Relaxed structures: HfZrTi2O8

A uniaxial stress strained HfZrTi2O8 along [010]. Positive strain is tensile. Indices refer to the conventional cell of the ordered crystal (Pm). The atoms and the rest of the lattice relaxed, so that the only stress is the imposed one.

HfZrTi2O8 (Pm), -1.5% uniaxial strain along [010], relaxed in PBEsol (VASP):
{"group": "Pm", "cell": {"a": 5.624, "b": 3.302, "c": 7.226, "beta": 109.7}, "sites": [["Hf", "1b", 0.5362, 0.5, 0.301], ["O", "1a", 0.0759, 0, 0.6809], ["O", "1a", 0.3291, 0, 0.3902], ["O", "1a", 0.6047, 0, 0.1654], ["O", "1a", 0.8368, 0, 0.9093], ["O", "1b", 0.1656, 0.5, 0.0921], ["O", "1b", 0.395, 0.5, 0.8373], ["O", "1b", 0.6718, 0.5, 0.6064], ["O", "1b", 0.9218, 0.5, 0.3187], ["Ti", "1a", 0.9664, 0, 0.1903], ["Ti", "1b", 0.0339, 0.5, 0.8106], ["Zr", "1a", 0.463, 0, 0.6979]]}

HfZrTi2O8 (Pm), +1.5% uniaxial strain along [010], relaxed in PBEsol (VASP):
{"group": "Pm", "cell": {"a": 5.621, "b": 3.403, "c": 7.171, "beta": 110.58}, "sites": [["Hf", "1b", 0.5371, 0.5, 0.2997], ["O", "1a", 0.0773, 0, 0.6859], ["O", "1a", 0.3282, 0, 0.3899], ["O", "1a", 0.6053, 0, 0.1718], ["O", "1a", 0.8357, 0, 0.9116], ["O", "1b", 0.1667, 0.5, 0.0897], ["O", "1b", 0.3946, 0.5, 0.8311], ["O", "1b", 0.6724, 0.5, 0.6067], ["O", "1b", 0.9202, 0.5, 0.3134], ["Ti", "1a", 0.9652, 0, 0.1923], ["Ti", "1b", 0.035, 0.5, 0.8085], ["Zr", "1a", 0.4623, 0, 0.6994]]}

HfZrTi2O8 (Pm), +3% uniaxial strain along [010], relaxed in PBEsol (VASP):
{"group": "Pm", "cell": {"a": 5.623, "b": 3.453, "c": 7.148, "beta": 111.06}, "sites": [["Hf", "1b", 0.5378, 0.5, 0.299], ["O", "1a", 0.0784, 0, 0.6886], ["O", "1a", 0.3273, 0, 0.3898], ["O", "1a", 0.6057, 0, 0.1755], ["O", "1a", 0.8348, 0, 0.9131], ["O", "1b", 0.1677, 0.5, 0.0882], ["O", "1b", 0.3942, 0.5, 0.8275], ["O", "1b", 0.6731, 0.5, 0.6069], ["O", "1b", 0.919, 0.5, 0.3105], ["Ti", "1a", 0.9642, 0, 0.1935], ["Ti", "1b", 0.036, 0.5, 0.8074], ["Zr", "1a", 0.4618, 0, 0.7001]]}

HfZrTi2O8 (Pm), +3% uniaxial strain along [010], other dimensions held, relaxed in PBEsol (VASP):
{"group": "Pm", "cell": {"a": 5.619, "b": 3.453, "c": 7.197, "beta": 110.12}, "sites": [["Hf", "1b", 0.5363, 0.5, 0.3002], ["O", "1a", 0.0812, 0, 0.6912], ["O", "1a", 0.3257, 0, 0.3906], ["O", "1a", 0.6061, 0, 0.1769], ["O", "1a", 0.8338, 0, 0.9133], ["O", "1b", 0.1689, 0.5, 0.088], ["O", "1b", 0.3938, 0.5, 0.8261], ["O", "1b", 0.6745, 0.5, 0.6059], ["O", "1b", 0.9161, 0.5, 0.3079], ["Ti", "1a", 0.963, 0, 0.1916], ["Ti", "1b", 0.0373, 0.5, 0.8094], ["Zr", "1a", 0.4633, 0, 0.6988]]}
